Tetragonal Sr2Pd3ZnSi4 from first principles

The starting structure is a calculated one from the Alexandria database (agm004521578).

Method
Structure relaxed by r2SCAN in our DFT code. Relaxed separately: PBEsol (our DFT code), the machine-learned potential PET-OMat-S and LAK (VASP).

Computing times, on virtual CPUs of a shared AMD EPYC server
Method | k-points | One run
r2SCAN (our DFT code) | 8×8×3 | 70 s on 1 CPU
r2SCAN (VASP) | 8×8×3 | not given
PBEsol (our DFT code) | 8×8×3 | 50 s on 1 CPU
M11-L (VASP) | 8×8×3 | not given
LAK (VASP) | 8×8×3 | not given
HSE06 (our DFT code) | 8×8×3 | 47 s on 6 CPUs
HISS (our DFT code) | 8×8×3 | 61 s on 6 CPUs
PET-OMat-S | n/a | under 1 s on 1 CPU
One run is the wall time to compute the 10-atom cell from scratch, at fixed geometry with those k-points, plus any analysis of its bands, orbitals and charges, which differs between methods.

The density of states is a broadened average over interpolated bands, and can be 20% or more from the value at the Fermi level itself. The k-mesh alone can make changes of about 3% in the density of states, so its trend here is hardly resolved.

Structure
The crystal is tetragonal, P-4m2 (No. 115), with a = 4.271 Å, c = 10.168 Å. Its sites are Si 1c (1/2, 1/2, 1/2), 1d (0, 0, 1/2), 2g (0, 1/2, 0.1320); Zn 1b (1/2, 1/2, 0); Sr 2g (1/2, 0, 0.2510); Pd 1a (0, 0, 0), 2g (0, 1/2, 0.3796).

Properties
Formation energy (eV/atom): r2SCAN gives −0.639, PBEsol gives −0.672, PET-OMat-S gives −0.607, LAK gives −0.489
Bulk modulus (GPa): PBEsol gives 102, PET-OMat-S gives 87
Density of states within 0.4 eV of E_F (states/eV per atom): r2SCAN gives 0.38, PBEsol gives 0.40, LAK gives 0.39
Shear modulus (GPa): PBEsol gives 43, PET-OMat-S gives 36

All-electron AM05 in the program Elk has no result, as it failed a test of convergence.

Stability
At 0 K, PBEsol finds no imaginary vibration at the zone centre.